Sr4Pt2Pd (R-3m)

This crystal was built from Ca4Pt2Pd (R-3m) by replacing Ca by Sr.

How was it computed?
The geometry is from r2SCAN (500 eV cutoff) under symmetry constraints. Values from the hybrid HSE06, PBEsol and the machine-learned potential PET-OMat-S follow a separate relaxation.

Computing times, on virtual CPUs of a shared AMD EPYC server
Method | k-points | One run
r2SCAN | 9×9×9 | 1.8 min on 1 CPU
PBEsol | 9×9×9 | 67 s on 1 CPU
r2SCAN+SOC | 9×9×9 | 88 s on 4 CPUs
HISS+SOC | 7×7×7 | 3.3 min on 16 CPUs
HSE06 | 7×7×7 | 41 s on 8 CPUs
PET-OMat-S | n/a | under 1 s on 1 CPU
One run is the wall time to compute the 7-atom cell from scratch, at fixed geometry with those k-points, plus any analysis of its bands, orbitals and charges, which differs between methods.

HSE06 tends to make a metal's bands too wide and its moments too large, so a GGA is often nearer to measurement. The density of states is a broadened average over interpolated bands, and can be 20% or more from the value at the Fermi level itself.

Where are the atoms?
The crystal is trigonal (R-3m). Its primitive cell in extended XYZ format, in Å:
7
Lattice="2.597 4.4981 0 -2.597 4.4981 0 0 -2.9987 8.4897" pbc="T T T"
Sr 0 0 3.171
Sr 0 5.997 5.318
Sr 0 2.999 1.049
Sr 0 2.999 7.441
Pd 0 0 0
Pt 0 0 6.359
Pt 0 5.997 2.131

What is known of its stability?
At 0 K, PBEsol finds no imaginary vibration at the zone centre.

What does the calculation predict?
Property | r2SCAN | HSE06 | PBEsol | PET-OMat-S
Formation energy (eV/atom) | −0.722 | −0.716 | −0.610 | −0.660
Volume per atom (Å³) | 28.33 | 28.83 | 27.27 | 29.10
Bulk modulus (GPa) | 45 | 41 | 46 | 39
Density of states within 0.4 eV of E_F (states/eV per atom) | 0.31 | 0.26 | 0.32 | n/a
Shear modulus (GPa) | 20 | 20 | 21 | 18
Debye temperature from elasticity (K) | 185 | 183 | 185 | 175

It has no band gap in r2SCAN. It has none in HSE06 either.